Trigonal Sn2Bi2Te5 from first principles

This crystal was derived from Ge2As2Te5 (P-3m1) by replacing As by P, then replacing Ge by Sn, then replacing P by Bi.

We optimised the atoms and lattice with plane-wave r2SCAN+rVV10 in our DFT code, keeping the symmetry. We then ran the hybrid HSE06 (PySCF) and the hybrid B3LYP (VASP) on the result. For comparison we relaxed it with rVV10 (our DFT code).

Computing times, on virtual CPUs of a shared AMD EPYC server
Method | k-points | One run
r2SCAN+rVV10 (our DFT code) | 7×7×2 | 42 s on 1 CPU
r2SCAN+rVV10 (VASP) | 7×7×2 | not given
rVV10 (our DFT code) | 7×7×2 | 30 s on 1 CPU
mBEEF (VASP) | 7×7×2 | not given
rSCAN (GPAW) | 7×7×2 | not given
B3LYP (VASP) | 4×4×1 | not given
HSE06 (PySCF) | 4×4×1 | not given
One run is the wall time to compute the 9-atom cell from scratch, at fixed geometry with those k-points, plus any analysis of its bands, orbitals and charges, which differs between methods.

Spin-orbit coupling is left out of the properties listed below, though the crystal holds Bi and Te. B3LYP is a global hybrid with parameters that were fitted to molecules.

Trigonal, P-3m1 (No. 164), with a = 4.427 Å, c = 17.811 Å
Sn 2d (1/3, 2/3, 0.1046)
Bi 2c (0, 0, 0.3222)
Te 1a (0, 0, 0), 2d (1/3, 2/3, 0.4168), 2d (2/3, 1/3, 0.2072)

Sn has 6 Te at 3.14 to 3.16 Å; Bi has 6 Te at 3.06 to 3.28 Å.

Property | Method and value
Band gap (eV) | r2SCAN+rVV10 gives 0.60, HSE06 gives 0.73, rVV10 gives 0.36, B3LYP gives 1.17
Formation energy (eV/atom) | r2SCAN+rVV10 gives −0.277, rVV10 gives −0.267
Volume per atom (Å³) | r2SCAN+rVV10 gives 33.59, rVV10 gives 35.13
Bulk modulus (GPa) | rVV10 gives 36
Harmonic-mean electron mass (m_e) | r2SCAN+rVV10 gives 0.159, rVV10 gives 0.124
Harmonic-mean hole mass (m_e) | r2SCAN+rVV10 gives 0.19, rVV10 gives 0.09
Shear modulus (GPa) | rVV10 gives 22

In r2SCAN+rVV10 the gap is direct; the conduction edge is mainly Sn p, Bi p and Te s.

The measured lattice constant a is 4.415 Å (Kuropatwa, 2012), while r2SCAN+rVV10 gives 4.427 Å. The measured lattice constant c is 17.635 Å (Kuropatwa, 2012), while r2SCAN+rVV10 gives 17.811 Å.

At 0 K, r2SCAN+rVV10 finds no imaginary vibration at the zone centre.